Relaxed structures: Ti4HgPbC2

One point defect at a time was put into Ti4HgPbC2: C vacancy; Ti vacancy (site 1 of 2); Ti vacancy (site 2 of 2). The perfect cell has 32 atoms. Its lattice was held, and the atoms relaxed.

A neutral C vacancy in Ti4HgPbC2 (P-6m2), 32-atom cell, relaxed in PBEsol:
{"group": "P3m1", "cell": {"a": 6.272, "c": 13.879}, "sites": [["C", "1a", 0, 0, 0.2516], ["C", "3d", 0.0003, 0.5002, 0.2525], ["C", "3d", 0.5001, 0.0003, 0.7477], ["Hg", "1c", "2/3", "1/3", 0.4982], ["Hg", "3d", 0.1658, 0.3316, 0.5009], ["Pb", "1b", "1/3", "2/3", 0.0009], ["Pb", "3d", 0.333, 0.1665, 0.9999], ["Ti", "1b", "1/3", "2/3", 0.3322], ["Ti", "1b", "1/3", "2/3", 0.669], ["Ti", "1c", "2/3", "1/3", 0.1736], ["Ti", "1c", "2/3", "1/3", 0.8281], ["Ti", "3d", 0.1669, 0.3339, 0.173], ["Ti", "3d", 0.1723, 0.3446, 0.8278], ["Ti", "3d", 0.3324, 0.1662, 0.3311], ["Ti", "3d", 0.3491, 0.1745, 0.6665]]}

A neutral Ti vacancy (site 1 of 2) in Ti4HgPbC2 (P-6m2), 32-atom cell, relaxed in PBEsol:
{"group": "P3m1", "cell": {"a": 6.272, "c": 13.879}, "sites": [["C", "1c", "2/3", "1/3", 0.2532], ["C", "1c", "2/3", "1/3", 0.7518], ["C", "3d", 0.1596, 0.3192, 0.7449], ["C", "3d", 0.1665, 0.3331, 0.2521], ["Hg", "1b", "1/3", "2/3", 0.502], ["Hg", "3d", 0.3381, 0.1691, 0.5], ["Pb", "1a", 0, 0, 0.0008], ["Pb", "3d", 0.0027, 0.5014, 0.9972], ["Ti", "1a", 0, 0, 0.3321], ["Ti", "1a", 0, 0, 0.6625], ["Ti", "1b", "1/3", "2/3", 0.1724], ["Ti", "3d", 0.0009, 0.5005, 0.3319], ["Ti", "3d", 0.0096, 0.5048, 0.6738], ["Ti", "3d", 0.3259, 0.1629, 0.826], ["Ti", "3d", 0.3348, 0.1674, 0.1734]]}

A neutral Ti vacancy (site 2 of 2) in Ti4HgPbC2 (P-6m2), 32-atom cell, relaxed in PBEsol:
{"group": "P3m1", "cell": {"a": 6.272, "c": 13.879}, "sites": [["C", "1c", "2/3", "1/3", 0.2549], ["C", "1c", "2/3", "1/3", 0.7475], ["C", "3d", 0.1666, 0.3332, 0.7487], ["C", "3d", 0.1734, 0.3467, 0.2475], ["Hg", "1b", "1/3", "2/3", 0.4988], ["Hg", "3d", 0.3314, 0.1657, 0.5026], ["Pb", "1a", 0, 0, 0.0008], ["Pb", "3d", 0.5012, 0.0024, 0.0002], ["Ti", "1a", 0, 0, 0.6695], ["Ti", "1b", "1/3", "2/3", 0.1658], ["Ti", "1b", "1/3", "2/3", 0.828], ["Ti", "3d", 0.0028, 0.5014, 0.6695], ["Ti", "3d", 0.0094, 0.5047, 0.3291], ["Ti", "3d", 0.325, 0.1625, 0.1764], ["Ti", "3d", 0.3341, 0.1671, 0.8272]]}
